Relaxed structures: AuIn2Sn2

Shear strain was applied to AuIn2Sn2 between [001] and [010]. The strain is the decrease of the right angle between them, in hundredths of a radian. Indices refer to the conventional cell of the ordered crystal (C2/m). On the tetragonal axes of the simpler crystal in which In and Sn aren't told apart, [001] is of the type <100> and [010] is of the type <001>. Only the atoms relaxed in the strained cells.

AuIn2Sn2 (C2/m), +1.5% shear strain between [001] and [010], relaxed in PBE (VASP):
{"group": "P-1", "cell": {"a": 3.367, "b": 6.199, "c": 6.578, "alpha": 87.94, "beta": 75.79, "gamma": 74.82}, "sites": [["Au", "1g", 0, 0.5, 0.5], ["In", "2i", 0.4207, 0.8618, 0.2984], ["Sn", "2i", 0.2495, 0.6842, 0.847]]}
